Relaxed structures: Sc4Ir7Si6

One point defect at a time was put into Sc4Ir7Si6: Sc-on-Si antisite; Ir vacancy (6-fold site). The perfect cell has 34 atoms. Its lattice was held, and the atoms relaxed.

Sc4Ir7Si6 (Im-3m), relaxed in r2SCAN (VASP):
{"group": "Im-3m", "cell": {"a": 8.036}, "sites": [["Ir", "2a", 0, 0, 0], ["Ir", "12d", 0, 0.25, 0.5], ["Sc", "8c", 0.25, 0.25, 0.25], ["Si", "12e", 0, 0, 0.3181]]}

A neutral Sc-on-Si antisite in Sc4Ir7Si6 (Im-3m), 34-atom cell, relaxed in r2SCAN (VASP):
{"group": "P4mm", "cell": {"a": 8.036, "c": 8.036}, "sites": [["Ir", "1a", 0, 0, 0.0458], ["Ir", "1b", 0.5, 0.5, 0.5102], ["Ir", "2c", 0, 0.5, 0.2435], ["Ir", "2c", 0, 0.5, 0.7508], ["Ir", "4e", 0, 0.2545, 0.5043], ["Ir", "4f", 0.2484, 0.5, 0.0037], ["Sc", "1a", 0, 0, 0.7163], ["Sc", "4d", 0.2387, 0.2387, 0.2435], ["Sc", "4d", 0.2717, 0.2717, 0.7335], ["Si", "1a", 0, 0, 0.3468], ["Si", "1b", 0.5, 0.5, 0.1902], ["Si", "1b", 0.5, 0.5, 0.8346], ["Si", "4e", 0, 0.3127, 0.9916], ["Si", "4f", 0.1812, 0.5, 0.4902]]}

A neutral Sc-on-Si antisite in Sc4Ir7Si6 (Im-3m), 34-atom cell, relaxed in PBE (VASP):
{"group": "P4mm", "cell": {"a": 8.065, "c": 8.065}, "sites": [["Ir", "1a", 0, 0, 0.0459], ["Ir", "1b", 0.5, 0.5, 0.5102], ["Ir", "2c", 0, 0.5, 0.2434], ["Ir", "2c", 0, 0.5, 0.7508], ["Ir", "4e", 0, 0.2546, 0.5045], ["Ir", "4f", 0.2484, 0.5, 0.0038], ["Sc", "1a", 0, 0, 0.7162], ["Sc", "4d", 0.239, 0.239, 0.2437], ["Sc", "4d", 0.2718, 0.2718, 0.7336], ["Si", "1a", 0, 0, 0.3464], ["Si", "1b", 0.5, 0.5, 0.1917], ["Si", "1b", 0.5, 0.5, 0.833], ["Si", "4e", 0, 0.3115, 0.9915], ["Si", "4f", 0.1827, 0.5, 0.4899]]}

A neutral Ir vacancy (6-fold site) in Sc4Ir7Si6 (Im-3m), 34-atom cell, relaxed in r2SCAN (VASP):
{"group": "Pm-3m", "cell": {"a": 8.036}, "sites": [["Ir", "1b", 0.5, 0.5, 0.5], ["Ir", "12h", 0, 0.2527, 0.5], ["Sc", "8g", 0.2491, 0.2491, 0.2491], ["Si", "6e", 0, 0, 0.3303], ["Si", "6f", 0.1845, 0.5, 0.5]]}

A neutral Ir vacancy (6-fold site) in Sc4Ir7Si6 (Im-3m), 34-atom cell, relaxed in PBE (VASP):
{"group": "Pm-3m", "cell": {"a": 8.065}, "sites": [["Ir", "1b", 0.5, 0.5, 0.5], ["Ir", "12h", 0, 0.2522, 0.5], ["Sc", "8g", 0.25, 0.25, 0.25], ["Si", "6e", 0, 0, 0.3264], ["Si", "6f", 0.1853, 0.5, 0.5]]}
